Computed properties of LaZn4Si3 (P4/mmm)

This crystal was derived from CaZn4Si3 (P4/mmm) by replacing Ca by La.

How was it computed?
The geometry is from r2SCAN (our DFT code, 500 eV cutoff) under symmetry constraints. Values from PBEsol (our DFT code) and the machine-learned potential PET-OMat-S follow a separate relaxation.

Computing times, on virtual CPUs of a shared AMD EPYC server
Method | k-points | One run
r2SCAN (our DFT code) | 9×9×5 | 40 s on 1 CPU
r2SCAN (GPAW) | 9×9×5 | not given
PBEsol (our DFT code) | 9×9×5 | 24 s on 1 CPU
mBEEF (VASP) | 9×9×5 | not given
r2SCAN+SOC (our DFT code) | 9×9×5 | 73 s on 1 CPU
HSE06 (our DFT code) | 7×7×4 | 48 s on 4 CPUs
PET-OMat-S | n/a | under 1 s on 1 CPU
One run is the wall time to compute the 8-atom cell from scratch, at fixed geometry with those k-points, plus any analysis of its bands, orbitals and charges, which differs between methods.

The density of states is a broadened average over interpolated bands, and can be 20% or more from the value at the Fermi level itself.

Where are the atoms?
The crystal is tetragonal, P4/mmm (No. 123), with a = 4.379 Å, c = 7.463 Å. Its sites are Si 1b (0, 0, 1/2), 2h (1/2, 1/2, 0.157); La 1a (0, 0, 0); Zn 4i (0, 1/2, 0.325).

What does the calculation predict?
Formation energy (eV/atom): r2SCAN gives −0.267, PBEsol gives −0.267, PET-OMat-S gives −0.244
Volume per atom (Å³): r2SCAN gives 17.88, PBEsol gives 17.45, PET-OMat-S gives 18.30
Bulk modulus (GPa): PBEsol gives 90, PET-OMat-S gives 78
Density of states at E_F (states/eV per atom): r2SCAN gives 0.20, PBEsol gives 0.24
Shear modulus (GPa): PBEsol gives 52, PET-OMat-S gives 38
Debye temperature from elasticity (K): PBEsol gives 382, PET-OMat-S gives 330
Highest phonon at Γ (cm⁻¹): PBEsol gives 444, PET-OMat-S gives 422

It has no band gap in r2SCAN. It has none in HSE06 either.

What is known of its stability?
At 0 K, PBEsol finds no imaginary vibration at the zone centre, though PET-OMat-S finds it unstable, with imaginary vibration in a supercell of 32 atoms (down to 38i cm⁻¹).